Relaxed structures: LiAl

Superlattices of LiAl and LiZn were built with (001) interfaces. Each has n planes of Al and then n of Zn, and n was varied. Each stands free: its atoms and lattice relaxed, so the two kinds of layer share one in-plane lattice. The two pure crystals are given unstrained, in the same structure.

LiAl (Fd-3m), relaxed in PBE+D4 (VASP):
{"group": "Fd-3m", "origin": 2, "cell": {"a": 6.287}, "sites": [["Al", "8b", 0.125, 0.125, 0.625], ["Li", "8a", 0.125, 0.125, 0.125]]}

Li2AlZn (F-43m), 1 + 1 superlattice, relaxed in PBE+D4 (VASP):
{"group": "F-43m", "cell": {"a": 6.142}, "sites": [["Al", "4a", 0, 0, 0], ["Li", "4b", 0, 0, 0.5], ["Li", "4c", 0.25, 0.25, 0.25], ["Zn", "4d", 0.25, 0.25, 0.75]]}

Li2AlZn (F-43m), 1 + 1 superlattice, relaxed in r2SCAN (our DFT code):
{"group": "F-43m", "cell": {"a": 6.176}, "sites": [["Al", "4a", 0, 0, 0], ["Li", "4b", 0, 0, 0.5], ["Li", "4c", 0.25, 0.25, 0.25], ["Zn", "4d", 0.25, 0.25, 0.75]]}

Li2AlZn (F-43m), 1 + 1 superlattice, relaxed in PBE (SIESTA):
{"group": "F-43m", "cell": {"a": 6.213}, "sites": [["Al", "4a", 0, 0, 0], ["Li", "4b", 0, 0, 0.5], ["Li", "4c", 0.25, 0.25, 0.25], ["Zn", "4d", 0.25, 0.25, 0.75]]}

Li2AlZn (Pmma), 2 + 2 superlattice, relaxed in PBE+D4 (VASP):
{"group": "Pmma", "cell": {"a": 4.355, "b": 4.36, "c": 6.162}, "sites": [["Al", "2e", 0.25, 0, 0.1303], ["Li", "2e", 0.25, 0, 0.6147], ["Li", "2f", 0.25, 0.5, 0.8664], ["Zn", "2f", 0.25, 0.5, 0.3768]]}

LiZn (Fd-3m), relaxed in PBE+D4 (VASP):
{"group": "Fd-3m", "origin": 2, "cell": {"a": 6.094}, "sites": [["Li", "8a", 0.125, 0.125, 0.125], ["Zn", "8b", 0.125, 0.125, 0.625]]}
